Relaxed structures: CdC4N2H4Cl2

In CdC4N2H4Cl2, one Cl atom in 4 was replaced by Br or Te. All runs used one cell of 26 atoms, in which the atoms and the lattice relaxed.

CdC4N2H4Cl2 (C2/m), relaxed in PBEsol (Quantum ESPRESSO):
{"group": "C2/m", "cell": {"a": 11.855, "b": 7.518, "c": 3.789, "beta": 93.13}, "sites": [["C", "8j", 0.0893, 0.4075, 0.897], ["Cd", "2a", 0, 0, 0], ["Cl", "4i", 0.1535, 0, 0.5299], ["H", "8j", 0.1618, 0.3316, 0.8086], ["N", "4g", 0, 0.3159, 0]]}

CdC4N2H4Cl2 (C2/m), relaxed in LDA (our DFT code):
{"group": "C2/m", "cell": {"a": 11.296, "b": 7.362, "c": 3.703, "beta": 95.44}, "sites": [["C", "8j", 0.0914, 0.4061, 0.8921], ["Cd", "2a", 0, 0, 0], ["Cl", "4i", 0.162, 0, 0.5489], ["H", "8j", 0.1657, 0.3287, 0.7985], ["N", "4g", 0, 0.3139, 0]]}

CdC4N2H4Cl2 (C2/m), relaxed in HSE06 (our DFT code):
{"group": "C2/m", "cell": {"a": 12.466, "b": 7.625, "c": 3.852, "beta": 90.06}, "sites": [["C", "8j", 0.0865, 0.4092, 0.0942], ["Cd", "2a", 0, 0, 0], ["Cl", "4i", 0.1441, 0, 0.4971], ["H", "8j", 0.1568, 0.3361, 0.1739], ["N", "4g", 0, 0.319, 0]]}

Br substituting for Cl in CdC4N2H4Cl2 (C2/m), 1 in 4, relaxed in r2SCAN (our DFT code):
26
Lattice="0 7.5816 0 -0.4376 0 7.6161 5.8776 3.7908 3.8373" pbc="T T T"
Br 1.845 7.582 2.006
H 1.813 2.538 3.386
H 1.813 5.044 3.386
C 0.907 3.097 3.583
C 0.907 4.484 3.583
N -0.212 2.408 3.812
N -0.212 5.174 3.812
N 5.862 6.198 3.833
N 5.862 8.965 3.833
C 4.773 6.887 4.177
C 4.773 8.276 4.177
H 3.892 6.328 4.465
H 3.892 8.835 4.465
Cl 3.945 3.791 5.639
Cl 1.487 7.582 5.814
H 1.519 2.537 6.987
H 1.519 5.045 6.987
C 0.638 3.097 7.273
C 0.638 4.484 7.273
Cd 5.648 3.791 7.655
C 4.547 6.887 7.88
C 4.547 8.276 7.88
H 3.642 6.327 8.077
H 3.642 8.836 8.077
Cl 3.714 3.791 9.432
Cd 5.416 3.791 11.43

Br substituting for Cl in CdC4N2H4Cl2 (C2/m), 1 in 4, relaxed in PBEsol (Quantum ESPRESSO):
26
Lattice="0 7.5293 0 -0.4627 0 7.6341 5.7664 3.7647 3.8207" pbc="T T T"
Br 1.828 7.529 2.031
H 1.764 2.498 3.187
H 1.764 5.031 3.187
C 0.871 3.069 3.479
C 0.871 4.46 3.479
N -0.226 2.38 3.815
N -0.226 5.149 3.815
N 5.751 6.145 3.822
N 5.751 8.914 3.822
C 4.68 6.833 4.233
C 4.68 8.225 4.233
H 3.808 6.262 4.583
H 3.808 8.796 4.583
Cl 3.843 3.765 5.612
Cl 1.455 7.529 5.846
H 1.467 2.496 6.879
H 1.467 5.033 6.879
C 0.595 3.069 7.228
C 0.595 4.46 7.228
Cd 5.526 3.765 7.648
C 4.444 6.833 7.972
C 4.444 8.225 7.972
H 3.551 6.263 8.267
H 3.551 8.795 8.267
Cl 3.602 3.765 9.416
Cd 5.281 3.765 11.434

Br substituting for Cl in CdC4N2H4Cl2 (C2/m), 1 in 4, relaxed in LDA (our DFT code):
26
Lattice="0 7.3736 0 -0.5751 0 7.4557 5.4315 3.6868 3.6248" pbc="T T T"
Br 1.786 7.374 2.006
H 1.705 2.427 3.09
H 1.705 4.947 3.09
C 0.815 2.996 3.388
C 0.815 4.378 3.388
N 5.414 6.002 3.629
N 5.414 8.745 3.629
N -0.276 2.316 3.723
N -0.276 5.057 3.723
C 4.375 6.682 4.1
C 4.375 8.066 4.1
H 3.526 6.113 4.5
H 3.526 8.635 4.5
Cl 3.468 3.687 5.352
Cl 1.368 7.374 5.734
H 1.301 2.425 6.599
H 1.301 4.949 6.599
C 0.452 2.996 6.995
C 0.452 4.378 6.995
Cd 5.132 3.687 7.359
C 4.065 6.682 7.685
C 4.065 8.066 7.685
H 3.176 6.112 7.983
H 3.176 8.635 7.983
Cl 3.173 3.687 9.053
Cd 4.822 3.687 11.056

Br substituting for Cl in CdC4N2H4Cl2 (C2/m), 1 in 4, relaxed in HSE06 (our DFT code):
26
Lattice="0 7.6299 0 -0.0999 0 7.7544 6.3757 3.815 4.1963" pbc="T T T"
Br 1.913 7.63 1.961
H 1.965 2.565 3.376
H 1.965 5.065 3.376
C 1.068 3.122 3.613
C 1.068 4.508 3.613
N -0.035 2.435 3.888
N -0.035 5.195 3.888
N 6.349 6.25 4.184
N 6.349 9.009 4.184
C 5.262 6.937 4.519
C 5.262 8.323 4.519
H 4.378 6.38 4.802
H 4.378 8.88 4.802
Cl 1.716 7.63 5.852
Cl 4.567 3.815 6.109
H 1.845 2.564 7.13
H 1.845 5.066 7.13
C 0.961 3.122 7.409
C 0.961 4.508 7.409
Cd 6.324 3.815 8.088
C 5.238 6.937 8.363
C 5.238 8.323 8.363
H 4.341 6.38 8.599
H 4.341 8.88 8.599
Cl 4.495 3.815 9.971
Cd 6.253 3.815 11.93

Te substituting for Cl in CdC4N2H4Cl2 (C2/m), 1 in 4, spin-polarized, relaxed in r2SCAN (our DFT code):
26
Lattice="0 7.5953 0 -0.2185 0 7.8763 6.1042 3.7976 4.1483" pbc="T T T"
Te 2.09 7.595 2.034
Cd -0.104 7.595 3.944
N 6.086 6.213 4.137
N 6.086 8.978 4.137
C 0.972 3.105 4.25
C 0.972 4.49 4.25
C 4.969 6.901 4.363
C 4.969 8.29 4.363
H 1.862 2.544 4.507
H 1.862 5.051 4.507
H 4.062 6.342 4.557
H 4.062 8.849 4.557
Cl 1.667 7.595 5.956
Cl 4.2 3.798 6.063
H 1.791 2.544 7.445
H 1.791 5.051 7.445
H 3.982 6.341 7.537
H 3.982 8.849 7.537
C 0.885 3.105 7.64
C 0.885 4.49 7.64
C 4.872 6.901 7.795
C 4.872 8.29 7.795
Cd -0.206 7.595 7.872
N 5.972 6.213 8.097
N 5.972 8.978 8.097
Cl 4.174 3.798 10.008

Te substituting for Cl in CdC4N2H4Cl2 (C2/m), 1 in 4, spin-polarized, relaxed in PBEsol (Quantum ESPRESSO):
26
Lattice="0 7.53 0 -0.2448 0 7.8215 6.0095 3.765 4.0964" pbc="T T T"
Te 2.094 7.53 2.024
Cd -0.101 7.53 3.91
N 5.986 6.147 4.08
N 5.986 8.913 4.08
C 0.96 3.071 4.236
C 0.96 4.459 4.236
C 4.869 6.833 4.332
C 4.869 8.227 4.332
H 1.861 2.5 4.502
H 1.861 5.03 4.502
H 3.956 6.266 4.559
H 3.956 8.794 4.559
Cl 1.661 7.53 5.922
Cl 4.11 3.765 5.994
H 1.763 2.5 7.323
H 1.763 5.03 7.323
C 0.851 3.071 7.547
C 0.851 4.459 7.547
H 3.857 6.266 7.45
H 3.857 8.794 7.45
C 4.759 6.833 7.719
C 4.759 8.227 7.719
Cd -0.222 7.53 7.823
N 5.863 6.147 8.022
N 5.863 8.913 8.022
Cl 4.08 3.765 9.908

Te substituting for Cl in CdC4N2H4Cl2 (C2/m), 1 in 4, spin-polarized, relaxed in LDA (our DFT code) (doubtful):
26
Lattice="0 7.376 0 -0.2337 0 7.1117 6.0193 3.688 3.7315" pbc="T T T"
Te 2.175 7.376 1.848
N 5.999 6.008 3.727
N 5.999 8.744 3.727
C 0.989 2.998 3.775
Cd 5.993 3.688 3.777
C 0.989 4.378 3.775
C 4.872 6.683 3.904
C 4.872 8.069 3.904
H 1.909 2.428 3.951
H 1.909 4.948 3.951
H 3.952 6.111 4.073
H 3.952 8.641 4.073
Cl 3.984 3.688 5.447
Cl 1.765 7.376 5.393
H 1.8 2.428 6.778
H 1.8 4.948 6.778
C 0.876 2.998 6.928
C 0.876 4.378 6.928
H 3.849 6.111 6.884
H 3.849 8.641 6.884
C 4.764 6.683 7.079
C 4.764 8.069 7.079
Cd 5.881 3.688 7.238
N 5.884 6.008 7.291
N 5.884 8.744 7.291
Cl 4.034 3.688 9.005

Te substituting for Cl in CdC4N2H4Cl2 (C2/m), 1 in 4, spin-polarized, relaxed in HSE06 (our DFT code):
26
Lattice="0 7.6776 0 -0.1842 0 7.9382 6.3861 3.8388 4.2153" pbc="T T T"
Te 2.077 7.678 2.04
Cd -0.077 7.678 3.986
C 0.991 3.147 4.274
C 0.991 4.531 4.274
C 5.238 6.984 4.36
C 5.238 8.371 4.36
H 1.886 2.587 4.515
H 1.886 5.09 4.515
H 4.321 6.427 4.508
H 4.321 8.928 4.508
Cl 1.695 7.678 6.002
Cl 4.515 3.839 6.163
H 1.83 2.588 7.585
H 1.83 5.089 7.585
C 0.915 3.147 7.738
C 0.915 4.531 7.738
H 4.279 6.426 7.69
H 4.279 8.929 7.69
C 5.175 6.984 7.927
Cd -0.169 7.678 7.932
C 5.175 8.371 7.927
N 6.275 6.298 8.208
N 6.275 9.057 8.208
Cl 4.522 3.839 10.133
N 6.176 6.298 12.127
N 6.176 9.057 12.127
